Magnetic moments of Y2Fe2Co15 (R-3m)

The starting structure is that of Y2Co17 (R-3m), with the Co on one of its sites replaced by Fe.

Method
VASP relaxed the atoms and the lattice in PBE, with PBE PAW potentials (Fe_pv, Co, Y_sv), a 520 eV cutoff, Gaussian smearing of 0.1 eV and 4×4×4 k-points along the computed cell's own vectors. The spins are collinear and spin–orbit coupling is left out, so no moment has an orbital part. An atom's moment is the part within a sphere round it, so the atoms' moments needn't add up to the cell's. In a test, such moments on V to Ni lay typically 0.2 to 0.4 μB from measured ordered moments.

Computing times, on virtual CPUs of a shared server
Method | k-points | Work | Runs | Total CPU time
PBE (VASP) | 4×4×4 | 1 cell of 19 atoms, relaxed | 2 | 36 min
A total includes any relaxation, mostly from another method's geometry, and further runs for band edges, spin states, other properties or references, whose cells and meshes can differ.

The PBE formation energy is against the pure elements, each relaxed by the same method, and has no fitted corrections. In a test on known compounds, such values lay typically 0.05 eV per atom from measured enthalpies, and over 0.18 in one case of ten. It doesn't show whether the crystal is stable against other compounds.

Results
Net spin moment of the 19-atom cell: PBE gives 26.79 μB
Formation energy: PBE gives −0.112 eV/atom
Volume: PBE gives 12.70 Å³ per atom

In PBE the state given has parallel spins, and no gap or one of under 0.1 eV. Its spins started with sizes of 3 μB on Fe and 2.5 μB on Co. The crystal was relaxed from a start with parallel spins. No other order was tried, so the true one is left open. The relaxation kept the symmetry of the atoms and their starting spins. Any distortions of under 0.02 Å were then averaged out.

Structure
The crystal is trigonal, R-3m (No. 166, hexagonal axes), with a = 8.319 Å, c = 12.084 Å. These and the sites are of the conventional cell, and the computed one has 19 atoms.

Element | Site | Position | Spin moment in PBE (μB)
Fe | 6c | 0, 0, 0.0981 | 2.60
Co | 9d | 0, 1/2, 1/2 | 1.52
Co | 18f | 0, 0.2889, 0 | 1.55
Co | 18h | 0.5006, 0.0013, 0.1529 | 1.49
Y | 6c | 0, 0, 0.3455 | −0.33